Relaxed structures: FeP

Biaxial strain was applied to FeP in the (001) plane. Positive strain is tensile. The atoms and the rest of the lattice relaxed, so that the only stress is the imposed one.

FeP (Pnma), spin-polarized, relaxed in r2SCAN:
{"group": "Pnma", "cell": {"a": 5.165, "b": 3.057, "c": 5.743}, "sites": [["Fe", "4c", 0.0002, 0.75, 0.2022], ["P", "4c", 0.1924, 0.75, 0.5681]]}

FeP (Pnma), +1.5% biaxial strain in the (001) plane, spin-polarized, relaxed in PBEsol:
{"group": "Pnma", "cell": {"a": 5.175, "b": 3.05, "c": 5.652}, "sites": [["Fe", "4c", 0.0012, 0.75, 0.2012], ["P", "4c", 0.1908, 0.75, 0.5682]]}

FeP (Pnma), +3% biaxial strain in the (001) plane, spin-polarized, relaxed in PBEsol:
{"group": "Pnma", "cell": {"a": 5.252, "b": 3.095, "c": 5.598}, "sites": [["Fe", "4c", 0.0008, 0.75, 0.2008], ["P", "4c", 0.1912, 0.75, 0.5696]]}

FeP (Pnma), +4.5% biaxial strain in the (001) plane, spin-polarized, relaxed in PBEsol:
{"group": "Pnma", "cell": {"a": 5.328, "b": 3.14, "c": 5.546}, "sites": [["Fe", "4c", 0.0003, 0.75, 0.2006], ["P", "4c", 0.1917, 0.75, 0.5711]]}

FeP (Pnma), +4.5% biaxial strain in the (001) plane, spin-polarized, relaxed in r2SCAN:
{"group": "Pnma", "cell": {"a": 5.397, "b": 3.195, "c": 5.633}, "sites": [["Fe", "4c", 0.0014, 0.75, 0.2027], ["P", "4c", 0.1978, 0.75, 0.5726]]}

FeP (Pnma), +4.5% biaxial strain in the (001) plane, other dimensions held, spin-polarized, relaxed in PBEsol:
{"group": "Pnma", "cell": {"a": 5.328, "b": 3.14, "c": 5.709}, "sites": [["Fe", "4c", 0.0022, 0.25, 0.2977], ["P", "4c", 0.1934, 0.75, 0.0698]]}
